Relaxed structures: WMoSe2Te2

In WMoSe2Te2, one Se atom in 8 (next to 3 Mo) was replaced by Cl, As or Bi. All runs used one cell of 24 atoms, in which the atoms and the lattice relaxed.

Cl substituting for Se (next to 3 Mo) in WMoSe2Te2 (P3m1), 1 in 8, relaxed in rev-vdW-DF2 (VASP):
{"group": "P3m1", "cell": {"a": 6.821, "c": 13.569}, "sites": [["Cl", "1a", 0, 0, 0.1215], ["Mo", "1c", "2/3", "1/3", 0.2344], ["Mo", "3d", 0.1706, 0.3411, 0.2333], ["Se", "1c", "2/3", "1/3", 0.8859], ["Se", "3d", 0.1666, 0.3331, 0.8862], ["Se", "3d", 0.5007, 0.0015, 0.1133], ["Te", "1a", 0, 0, 0.3717], ["Te", "1c", "2/3", "1/3", 0.6267], ["Te", "3d", 0.0014, 0.5007, 0.3732], ["Te", "3d", 0.1667, 0.3334, 0.6266], ["W", "1a", 0, 0, 0.7655], ["W", "3d", 0.0002, 0.5001, 0.7656]]}

As substituting for Se (next to 3 Mo) in WMoSe2Te2 (P3m1), 1 in 8, relaxed in rev-vdW-DF2 (VASP):
{"group": "P3m1", "cell": {"a": 6.856, "c": 13.416}, "sites": [["As", "1a", 0, 0, 0.114], ["Mo", "1c", "2/3", "1/3", 0.2316], ["Mo", "3d", 0.1668, 0.3337, 0.2321], ["Se", "1c", "2/3", "1/3", 0.8882], ["Se", "3d", 0.0005, 0.5002, 0.1128], ["Se", "3d", 0.1658, 0.3315, 0.8885], ["Te", "1a", 0, 0, 0.3708], ["Te", "1c", "2/3", "1/3", 0.6277], ["Te", "3d", 0.1669, 0.3337, 0.6272], ["Te", "3d", 0.5007, 0.0014, 0.372], ["W", "1a", 0, 0, 0.7668], ["W", "3d", 0.0005, 0.5002, 0.7677]]}

Bi substituting for Se (next to 3 Mo) in WMoSe2Te2 (P3m1), 1 in 8, relaxed in rev-vdW-DF2 (VASP):
{"group": "P3m1", "cell": {"a": 6.86, "c": 13.675}, "sites": [["Bi", "1a", 0, 0, 0.0916], ["Mo", "1c", "2/3", "1/3", 0.2377], ["Mo", "3d", 0.1691, 0.3382, 0.2397], ["Se", "1c", "2/3", "1/3", 0.8831], ["Se", "3d", 0.1669, 0.3339, 0.882], ["Se", "3d", 0.5006, 0.0013, 0.1207], ["Te", "1a", 0, 0, 0.3718], ["Te", "1c", "2/3", "1/3", 0.626], ["Te", "3d", 0.1666, 0.3331, 0.6262], ["Te", "3d", 0.5005, 0.001, 0.3766], ["W", "1a", 0, 0, 0.7636], ["W", "3d", 0.5004, 0.0008, 0.7635]]}
